Computed properties of TiNbMo4 (P-3m1)

TiNbMo4 was derived from TaNbMo4 (P-3m1) by replacing Ta by Ti.

How was it computed?
Structure relaxed by r2SCAN in our DFT code. Relaxed separately: the hybrid HSE06 (our DFT code) and PBEsol (our DFT code).

Computing times, on virtual CPUs of a shared Intel Xeon server
Method | k-points | One run
r2SCAN (our DFT code) | 9×9×7 | 46 s on 1 CPU
PBEsol (our DFT code) | 9×9×7 | 43 s on 1 CPU
SCAN+rVV10 (VASP) | 9×9×7 | not given
r2SCAN+SOC (our DFT code) | 9×9×7 | 1.9 min on 1 CPU
HSE06 (our DFT code) | 7×7×6 | 55 s on 4 CPUs
HISS (our DFT code) | 7×7×6 | 58 s on 4 CPUs
RPA@r2SCAN (VASP) | n/a | not given
One run is the wall time to compute the 6-atom cell from scratch, at fixed geometry with those k-points, plus any analysis of its bands, orbitals and charges, which differs between methods. The RPA's time for a cell covers about twenty starts of its program, on the primitive cell and several k-meshes, which count as one run.

HSE06 tends to make a metal's bands too wide and its moments too large, so a GGA is often nearer to measurement. The density of states is a broadened average over interpolated bands, and can be 20% or more from the value at the Fermi level itself.

Where are the atoms?
data_TiNbMo4
_symmetry_space_group_name_H-M 'P-3m1'
_symmetry_Int_Tables_number 164
_cell_length_a 4.454
_cell_length_b 4.454
_cell_length_c 5.571
_cell_angle_alpha 90
_cell_angle_beta 90
_cell_angle_gamma 120
loop_
_atom_site_label
_atom_site_fract_x
_atom_site_fract_y
_atom_site_fract_z
Nb1 0 0 0.5
Mo1 0.3333 0.6667 0.1697
Mo2 0.6667 0.3333 0.3262
Ti1 0 0 0

What does the calculation predict?
Property | Method and value
Formation energy (eV/atom) | r2SCAN gives −0.101, HSE06 gives −0.081, PBEsol gives −0.111
Volume per atom (Å³) | r2SCAN gives 15.95, HSE06 gives 15.75, PBEsol gives 15.59
Bulk modulus (GPa) | HSE06 gives 234, PBEsol gives 234
Density of states at E_F (states/eV per atom) | r2SCAN gives 0.75, HSE06 gives 0.64, PBEsol gives 0.71
Shear modulus (GPa) | HSE06 gives 71, PBEsol gives 81
Debye temperature from elasticity (K) | HSE06 gives 371, PBEsol gives 394

It has no band gap in r2SCAN, and the states at the Fermi level are mainly Mo d and Ti d. It has none in HSE06 or HISS either.

What is known of its stability?
At 0 K, r2SCAN finds no imaginary vibration at the zone centre. The RPA's numerical error is about 5 meV per atom in a crystal with a clear gap and 15 in one without, or at times three times that, so it doesn't resolve smaller differences. In RPA@r2SCAN (VASP), at the r2SCAN geometry, this crystal's formation energy from the elements is −0.091 eV/atom.